Relaxed structures: ScPb2TaO6

One point defect at a time was put into ScPb2TaO6: O vacancy (next to 1 Ta); Pb vacancy; O interstitial. The perfect cell has 30 atoms. Its lattice was held, and the atoms relaxed.

A neutral O vacancy (next to 1 Ta) in ScPb2TaO6 (Amm2), 30-atom cell, relaxed in PBEsol:
29
Lattice="5.8385 0 0 0 8.086 0 -2.9193 0 8.6432" pbc="T T T"
O 3.115 1.953 0.021
Sc 2.967 4.041 0.019
O 2.79 6.223 0.225
O 4.635 4.119 1.242
O 4.496 0.05 1.443
O 1.626 3.916 1.58
Pb 2.539 1.782 2.518
O 0.273 6.228 2.702
Pb 2.653 5.776 2.79
Sc -0.02 4.016 2.855
Ta -0.191 8.077 2.909
O 0.102 1.942 3.094
O 1.474 4.35 4.319
O 1.512 8.043 4.384
O -1.376 8.07 4.414
O -1.259 4.111 4.508
Pb -0.298 2.219 5.627
Sc 2.886 4.041 5.712
Pb 0.023 5.707 5.703
Ta 2.861 8.053 5.703
O 3.078 1.943 5.866
O 3.085 6.176 5.885
O 1.38 4.22 7.116
O -1.385 0.075 7.271
O 1.581 8.058 7.251
O -1.58 4.043 7.368
Ta 0.073 0 8.434
Pb 2.89 2.264 8.544
Pb -2.875 5.76 8.536

A neutral O interstitial in ScPb2TaO6 (Amm2), 30-atom cell, relaxed in PBEsol:
31
Lattice="5.8385 0 0 0 8.086 0 -2.9193 0 8.6432" pbc="T T T"
Ta 2.776 0.047 0.016
O 4.519 4.091 1.341
O 1.474 3.366 1.353
O 1.474 4.814 1.353
O 1.533 0.047 1.459
O 4.463 0.047 1.476
Ta -0.122 0.047 2.904
Sc 0.02 4.09 2.862
O 0.205 1.948 3.105
Pb 2.709 2.135 3.071
Pb 2.71 6.044 3.071
O 0.205 6.233 3.105
O 1.777 4.09 4.072
O 1.646 0.048 4.312
O -1.348 0.047 4.378
O -1.208 4.09 4.444
O 3.129 1.991 5.734
Sc 2.936 4.09 5.75
O 3.128 6.189 5.734
Ta 2.837 0.047 5.803
Pb -0.265 2.277 5.758
Pb -0.265 5.903 5.758
O -1.34 4.09 7.124
O -1.39 0.047 7.214
O 1.571 0.047 7.193
O 1.562 4.09 7.22
O 0.24 1.939 8.54
Pb 2.588 2.249 8.546
Pb 2.588 5.931 8.546
O 0.239 6.241 8.539
Sc -0.007 4.09 8.631
